Relaxed structures: Pt2Si

In strained Pt2Si, one Pt atom in 16 was replaced by Fe or Ni. All runs used one cell of 24 atoms, in which the atoms and the lattice normal to the strained plane relaxed.

Pt2Si (Fmmm), under +1.2% of biaxial strain in the (110) plane, relaxed in PBEsol (VASP):
{"group": "Fmmm", "cell": {"a": 5.52, "b": 5.622, "c": 6.022}, "sites": [["Pt", "8f", 0.25, 0.25, 0.25], ["Si", "4a", 0, 0, 0]]}

Fe substituting for Pt in Pt2Si (Fmmm), under +1.2% of biaxial strain in the (110) plane, 1 in 16, spin-polarized, relaxed in PBEsol (VASP):
{"group": "F222", "cell": {"a": 10.998, "b": 11.244, "c": 12.044}, "sites": [["Fe", "4b", 0, 0, 0.5], ["Pt", "4a", 0, 0, 0], ["Pt", "4c", 0.25, 0.25, 0.25], ["Pt", "4d", 0.25, 0.25, 0.75], ["Pt", "8e", 0.248, 0, 0.5], ["Pt", "8f", 0, 0.2487, 0.5], ["Pt", "8g", 0, 0, 0.2494], ["Pt", "8h", 0.25, 0.25, 0.5015], ["Pt", "8i", 0.25, 0.0005, 0.75], ["Pt", "8j", 0.0004, 0.25, 0.75], ["Si", "16k", 0.12, 0.1203, 0.6211], ["Si", "16k", 0.1256, 0.1254, 0.1242]]}

Ni substituting for Pt in Pt2Si (Fmmm), under +1.2% of biaxial strain in the (110) plane, 1 in 16, relaxed in PBEsol (VASP):
{"group": "F222", "cell": {"a": 10.97, "b": 11.244, "c": 12.044}, "sites": [["Ni", "4b", 0, 0, 0.5], ["Pt", "4a", 0, 0, 0], ["Pt", "4c", 0.25, 0.25, 0.25], ["Pt", "4d", 0.25, 0.25, 0.75], ["Pt", "8e", 0.2452, 0, 0.5], ["Pt", "8f", 0, 0.246, 0.5], ["Pt", "8g", 0, 0, 0.2495], ["Pt", "8h", 0.25, 0.25, 0.5014], ["Pt", "8i", 0.25, 0.0002, 0.25], ["Pt", "8j", 0.0002, 0.25, 0.25], ["Si", "16k", 0.122, 0.1222, 0.6242], ["Si", "16k", 0.1258, 0.1255, 0.1239]]}
